ScSbSe2Te (P2/m)

ScSbSe2Te was modelled from BiSbSe2Te (P2/m; itself made from Sb2Se2Te by substitution) by replacing Bi by Sc.

Structure relaxed by PBE+D3(BJ) in the program GPAW. Also run on that structure: the hybrid HSE06 (VASP). Relaxed separately: the machine-learned potential PET-MAD-S 1.6+D3(BJ) and rev-vdW-DF2 (VASP).

Computing times, on virtual CPUs of a shared server
Method | k-points | One run
PBE+D3(BJ) (GPAW) | 4×6×3 | 5.1 min on 4 CPUs
rev-vdW-DF2 (VASP) | 4×6×3 | not given
HSE06 (VASP) | 2×4×2 | not given
PET-MAD-S 1.6+D3(BJ) | n/a | under 1 s on 1 CPU
One run is the wall time to compute the 10-atom cell from scratch, at fixed geometry with those k-points, plus any analysis of its bands, orbitals and charges, which differs between methods.

Spin-orbit coupling is left out of the properties listed below, though the crystal holds Te.

Property | Method and value
Band gap (eV) | PBE+D3(BJ) gives 0.26, HSE06 gives 0.71, rev-vdW-DF2 gives 0.32
Formation energy (eV/atom) | PBE+D3(BJ) gives −0.836, PET-MAD-S 1.6+D3(BJ) gives −0.947, rev-vdW-DF2 gives −0.838
Volume per atom (Å³) | PBE+D3(BJ) gives 26.68, PET-MAD-S 1.6+D3(BJ) gives 27.40, rev-vdW-DF2 gives 27.65
Bulk modulus (GPa) | PET-MAD-S 1.6+D3(BJ) gives 32
Harmonic-mean electron mass (m_e) | rev-vdW-DF2 gives 0.391
Harmonic-mean hole mass (m_e) | rev-vdW-DF2 gives 0.27

At 0 K, PET-MAD-S 1.6+D3(BJ) finds no imaginary vibration in a supercell of 80 atoms.

The crystal is monoclinic, P2/m (No. 10), with a = 7.003 Å, b = 3.985 Å, c = 9.864 Å, β = 104.3°. Its sites are Se 2m (0.202, 0, 0.654), 2n (0.266, 1/2, 0.360); Sb 2m (0.404, 0, 0.216); Te 1a (0, 0, 0), 1e (1/2, 1/2, 0); Sc 2n (0.104, 1/2, 0.800). Sc has 3 Se at 2.65 to 2.68 and 3 Te at 2.98 to 3.01 Å; Sb has 3 Se at 2.74 to 2.75 and 3 Te at 3.09 to 3.11 Å.